Computed properties of Pb5C3Ge2 (I-4m2)

This crystal was modelled from Si5C3Ge2 (I-4m2; itself made from SiC by substitution) by replacing Si by Pb.

Structure relaxed by PBEsol in our DFT code. Relaxed separately: the machine-learned potential PET-OMat-S and the hybrid HISS (our DFT code).

Computing times, on virtual CPUs of a shared AMD EPYC server
Method | k-points | One run
PBEsol (our DFT code) | 7×7×7 | 57 s on 1 CPU
r2SCAN (our DFT code) | 7×7×7 | 59 s on 1 CPU
MGGAC (VASP) | 7×7×7 | not given
HSE06 (our DFT code) | 7×7×7 | 89 s on 12 CPUs
HISS (our DFT code) | 7×7×7 | 82 s on 12 CPUs
PET-OMat-S | n/a | under 1 s on 1 CPU
One run is the wall time to compute the 10-atom cell from scratch, at fixed geometry with those k-points, plus any analysis of its bands, orbitals and charges, which differs between methods.

A machine-learned potential finds that this structure, once disturbed, distorts and gains at least 73 meV per atom. PBEsol: This metal's shear constants change too much with the k-mesh or smearing to give. The formation energy's elemental references include diamond-cubic C. HISS tends to make a metal's bands too wide and its moments too large, so a GGA is often nearer to measurement. HISS is a doubly range-separated hybrid on PBE, with exact exchange only at middle range. The density of states is a broadened average over interpolated bands, and can be 20% or more from the value at the Fermi level itself.

Property | PBEsol | PET-OMat-S | HISS
Formation energy (eV/atom) | 1.097 | 1.054 | n/a
Volume per atom (Å³) | 23.27 | 24.37 | 22.54
Bulk modulus (GPa) | 63 | 55 | n/a
Density of states at E_F (states/eV per atom) | 0.15 | n/a | 0.16
Highest phonon at Γ (cm⁻¹) | 464 | 455 | n/a

It has no band gap in PBEsol, and the states at the Fermi level are mainly Ge p, Pb p and C p. It has none in HSE06 or HISS either. With 10×10×10 k-points in place of 7×7×7, PBEsol gives a density of states at E_F of 0.19 states/eV per atom.

At 0 K, PBEsol finds no imaginary vibration at the zone centre. In PBEsol it is unstable against its elements.

The crystal is tetragonal (I-4m2). Its primitive cell in POSCAR format:
Pb5C3Ge2
1.0
0 -3.9586 0
-3.9586 0 0
1.9793 -1.9793 -14.8522
C Pb Ge
3 5 2
Direct
0.0847 0.9153 0.8306
0.5 0.5 0
0.9153 0.0847 0.1694
0.0418 0.4582 0.9164
0.4582 0.0418 0.0836
0.8733 0.6267 0.2535
0.25 0.25 0.5
0.6267 0.8733 0.7465
0.6898 0.3102 0.6204
0.3102 0.6898 0.3796